Relaxed structures: Na2ZnGeO4

Films of Na2ZnGeO4 were cut with (010) or (110) faces. Each has the bulk's composition, and bare surfaces. Indices refer to the conventional cell of the ordered crystal (C2221). The in-plane lattice was held at the bulk's, and all atoms relaxed.

The (010) surface of Na2ZnGeO4 (C2221), 7.7 Å film, relaxed in PBEsol (Quantum ESPRESSO):
32
Lattice="7.3251 0 0 0 7.661 0 0 0 19.944" pbc="T T F"
Na 1.831 3.83 6.536
O 5.599 2.052 6.846
Zn 5.494 3.83 6.839
O 5.389 5.609 6.846
O 0.509 0.455 7.91
O 3.153 7.206 7.91
Ge 6.839 1.796 8.146
O 0.293 3.456 8.143
O 3.37 4.205 8.143
Ge 4.149 5.865 8.146
Na 3.768 1.651 8.279
Na 7.219 6.01 8.279
Zn 1.831 3.83 9.451
Na 1.831 0 9.638
O 5.874 1.698 9.661
O 5.114 5.963 9.661
O 2.211 2.133 10.283
Na 5.494 3.83 10.306
O 1.452 5.528 10.283
Zn 5.494 0 10.493
Na 0.106 2.18 11.665
Na 3.557 5.481 11.665
O 3.955 0.375 11.801
Ge 3.176 2.034 11.798
Ge 0.487 5.627 11.798
O 7.032 7.286 11.801
O 4.172 3.376 12.034
O 6.816 4.285 12.034
Zn 1.831 0 13.105
O 1.936 1.778 13.098
O 1.726 5.883 13.098
Na 5.494 0 13.408

The (110) surface of Na2ZnGeO4 (C2221), 10.9 Å film, relaxed in PBEsol (Quantum ESPRESSO):
32
Lattice="7.3251 0 0 0 5.4321 0 0 0 22.1205" pbc="T T F"
Na 5.607 1.101 6.519
O 5.885 4.304 6.568
Na 3.757 3.926 7.247
O 1.544 4.567 7.188
O 0.178 2.028 7.258
Zn 1.735 1.017 7.36
Ge 7.278 3.796 7.447
O 3.576 1.514 7.605
O 7.068 3.953 9.222
Ge 3.708 1.734 9.387
Na 7.209 1.694 9.701
O 3.848 3.468 9.7
Na 1.817 4.363 9.83
O 5.112 0.911 10.02
O 2.131 1.208 9.999
Zn 5.472 4.419 10.126
Zn 1.81 1.076 11.994
O 5.793 4.287 12.122
O 1.449 4.584 12.101
Na 5.479 1.133 12.291
O 0.186 2.028 12.42
Na 3.547 3.802 12.42
Ge 0.046 3.762 12.733
O 3.406 1.542 12.899
O 7.238 3.981 14.515
Ge 3.615 1.699 14.674
Zn 5.398 4.479 14.76
O 5.207 0.928 14.932
Na 0.095 1.569 14.873
O 3.841 3.468 14.862
O 2.223 1.191 15.552
Na 1.945 4.395 15.602
